Relaxed structures: Sc2O3

Films of Sc2O3 with (11-20) faces were cut to different thicknesses. Each has the bulk's composition, and bare surfaces. The in-plane lattice was held at the bulk's, and all atoms relaxed.

The (11-20) surface of Sc2O3 (R3m), 5.1 Å film, relaxed in PBEsol (Quantum ESPRESSO):
15
Lattice="6.3744 -0.0016 0 -1.7936 5.5775 0 0 0 16.3854" pbc="T T F"
O 1.138 0.302 6.072
O 2.491 3.78 6.345
Sc 4.442 4.353 6.371
O 4.887 2.497 6.613
Sc 2.32 1.711 6.651
O 3.3 0.792 8.193
Sc 5.564 1.595 8.193
O 1.142 2.397 8.193
Sc 1.915 4.394 8.193
O 3.915 5.071 8.193
Sc 2.32 1.711 9.735
O 4.887 2.497 9.773
O 2.491 3.78 10.04
Sc 4.442 4.353 10.014
O 1.138 0.302 10.314

The (11-20) surface of Sc2O3 (R3m), 6.8 Å film, relaxed in PBEsol (Quantum ESPRESSO):
20
Lattice="6.3744 -0.0016 0 -1.7936 5.5775 0 0 0 18.0781" pbc="T T F"
O 2.513 3.955 6.362
O 4.57 2.415 6.54
Sc 4.485 4.354 6.451
O -0.079 5.455 6.488
Sc 2.405 1.81 6.858
Sc 1.343 4.532 7.831
O 0.814 2.508 7.901
Sc 5.37 1.597 8.14
O 4.106 5.248 8.171
O 3.309 0.99 8.406
O 2.412 3.779 9.672
O 5.003 2.459 9.907
Sc 4.473 4.386 9.938
Sc 2.24 1.743 10.247
O -0.083 5.296 10.177
Sc 1.508 4.599 11.221
O 3.673 5.204 11.538
Sc 5.382 1.565 11.627
O 0.817 2.666 11.59
O 3.41 1.166 11.716

The (11-20) surface of Sc2O3 (R3m), 8.5 Å film, relaxed in PBEsol (Quantum ESPRESSO):
25
Lattice="6.3744 -0.0016 0 -1.7936 5.5775 0 0 0 19.7709" pbc="T T F"
O 0.177 0.839 6.199
O 2.549 3.511 6.568
Sc 4.296 4.55 6.666
Sc 1.944 1.634 6.762
O -0.575 3.608 7.443
O 3.408 0.768 7.752
Sc 5.513 1.619 8.013
Sc 1.472 4.23 8.299
O 3.846 5.221 8.415
O 1.131 2.008 8.487
Sc 2.606 1.515 9.885
O 4.764 2.139 9.885
O 2.585 3.58 9.885
Sc 4.692 4.213 9.885
O 0.31 4.98 9.885
O 1.131 2.008 11.284
O 3.846 5.221 11.356
Sc 1.472 4.23 11.472
Sc 5.513 1.619 11.758
O 3.408 0.768 12.019
O -0.575 3.608 12.328
Sc 1.944 1.634 13.009
Sc 4.296 4.55 13.105
O 2.549 3.511 13.202
O 0.177 0.839 13.571

The (11-20) surface of Sc2O3 (R3m), 10.2 Å film, relaxed in PBEsol (Quantum ESPRESSO):
30
Lattice="6.3744 -0.0016 0 -1.7936 5.5775 0 0 0 21.4636" pbc="T T F"
O 0.135 0.902 6.188
O 2.533 3.541 6.624
Sc 4.247 4.622 6.691
Sc 1.908 1.672 6.795
O -0.59 3.674 7.378
O 3.354 0.782 7.801
Sc 5.464 1.694 7.956
Sc 1.347 4.238 8.334
O 1.064 2.053 8.508
O 3.893 5.335 8.455
O 4.835 2.238 9.826
Sc 2.56 1.556 9.921
O 2.592 3.618 9.857
Sc 4.64 4.256 9.896
O 0.241 4.932 9.943
O 1.138 2.144 11.52
Sc 1.664 4.344 11.542
O 3.489 0.829 11.606
Sc 5.536 1.468 11.568
O 3.938 5.027 11.638
O 4.79 2.547 13.009
O 0.167 4.842 12.955
Sc 2.244 1.45 13.13
Sc 4.568 4.483 13.507
O 2.457 3.57 13.662
O 0.307 0.885 14.086
Sc 1.012 4.46 14.668
O 3.43 0.753 14.84
Sc 5.144 1.834 14.772
O -0.762 3.691 15.275
